Relaxed structures: AgCl

In AgCl, a fraction x of the Cl atoms was replaced by I. Every composition used one cell of 8 atoms with 4 of these sites, and the atoms and the lattice relaxed.

AgCl (Fm-3m), relaxed in vdW-DF3-opt2 (Quantum ESPRESSO):
{"group": "Fm-3m", "cell": {"a": 5.517}, "sites": [["Ag", "4a", 0, 0, 0], ["Cl", "4b", 0, 0, 0.5]]}

Ag4ICl3 (Pm-3m), relaxed in r2SCAN (our DFT code):
{"group": "Pm-3m", "cell": {"a": 5.715}, "sites": [["Ag", "1a", 0, 0, 0], ["Ag", "3c", 0, 0.5, 0.5], ["Cl", "3d", 0, 0, 0.5], ["I", "1b", 0.5, 0.5, 0.5]]}

Ag4ICl3 (Pm-3m), relaxed in vdW-DF3-opt2 (Quantum ESPRESSO):
{"group": "Pm-3m", "cell": {"a": 5.682}, "sites": [["Ag", "1a", 0, 0, 0], ["Ag", "3c", 0, 0.5, 0.5], ["Cl", "3d", 0, 0, 0.5], ["I", "1b", 0.5, 0.5, 0.5]]}

Ag2ICl (P4/mmm), relaxed in r2SCAN (our DFT code):
{"group": "P4/mmm", "cell": {"a": 4.194, "c": 5.747}, "sites": [["Ag", "1b", 0, 0, 0.5], ["Ag", "1c", 0.5, 0.5, 0], ["Cl", "1d", 0.5, 0.5, 0.5], ["I", "1a", 0, 0, 0]]}

Ag2ICl (P4/mmm), relaxed in vdW-DF3-opt2 (Quantum ESPRESSO):
{"group": "P4/mmm", "cell": {"a": 4.16, "c": 5.723}, "sites": [["Ag", "1b", 0, 0, 0.5], ["Ag", "1c", 0.5, 0.5, 0], ["Cl", "1d", 0.5, 0.5, 0.5], ["I", "1a", 0, 0, 0]]}

Ag2ICl (P4/mmm), relaxed in r2SCAN+D3(BJ) (our DFT code):
{"group": "P4/mmm", "cell": {"a": 4.155, "c": 5.712}, "sites": [["Ag", "1b", 0, 0, 0.5], ["Ag", "1c", 0.5, 0.5, 0], ["Cl", "1d", 0.5, 0.5, 0.5], ["I", "1a", 0, 0, 0]]}

Ag4I3Cl (Pm-3m), unstable to distortion according to a learned potential, relaxed in r2SCAN (our DFT code):
{"group": "Pm-3m", "cell": {"a": 6.004}, "sites": [["Ag", "1b", 0.5, 0.5, 0.5], ["Ag", "3d", 0, 0, 0.5], ["Cl", "1a", 0, 0, 0], ["I", "3c", 0, 0.5, 0.5]]}

Ag4I3Cl (Pm-3m), unstable to distortion according to a learned potential, relaxed in vdW-DF3-opt2 (Quantum ESPRESSO):
{"group": "Pm-3m", "cell": {"a": 5.958}, "sites": [["Ag", "1b", 0.5, 0.5, 0.5], ["Ag", "3d", 0, 0, 0.5], ["Cl", "1a", 0, 0, 0], ["I", "3c", 0, 0.5, 0.5]]}

AgI (Fm-3m), relaxed in vdW-DF3-opt2 (Quantum ESPRESSO):
{"group": "Fm-3m", "cell": {"a": 6.073}, "sites": [["Ag", "4a", 0, 0, 0], ["I", "4b", 0, 0, 0.5]]}
